Crystal record: Cs2FeS2 (Ibam)

This crystal was derived from Cs2MnS2 (Ibam) by replacing Mn by Fe.

LDA: plane-wave DFT (VASP), gave the structure
PET-OMat-S: machine-learned potential, relaxed for itself

Computing times, on virtual CPUs of a shared server
Method | k-points | One run
LDA (VASP) | 5×5×5 | 3.4 min on 8 CPUs
PET-OMat-S | n/a | under 1 s on 1 CPU
One run is the wall time to compute the 10-atom cell from scratch, at fixed geometry with those k-points, plus any analysis of its bands, orbitals and charges, which differs between methods.

The formation energy's elemental references include the S8 molecule. The spins were started parallel, and another order may lie lower.

Property | Method and value
Formation energy (eV/atom) | LDA gives −0.938, PET-OMat-S gives −0.841
Spin moment per atom (μB) | LDA gives 0.76
Volume per atom (Å³) | LDA gives 28.59, PET-OMat-S gives 32.90
Bulk modulus (GPa) | PET-OMat-S gives 17

It has no band gap in LDA. Local-orbital revPBE in the program SIESTA disagrees on the band gap, giving 0.66 eV.

At 0 K, PET-OMat-S finds no imaginary vibration in a supercell of 80 atoms.

The crystal is orthorhombic (Ibam). Its primitive cell in POSCAR format:
Cs2FeS2
1.0
-3.5632 6.7652 2.9653
3.5632 -6.7652 2.9653
3.5632 6.7652 -2.9653
S Fe Cs
4 2 4
Direct
0.5909 0.6705 0.2615
0.4091 0.3295 0.7385
0.9091 0.1705 0.0796
0.0909 0.8295 0.9204
0.25 0.25 0
0.75 0.75 0
0.3489 0.8359 0.1848
0.6511 0.1641 0.8152
0.1511 0.3359 0.487
0.8489 0.6641 0.513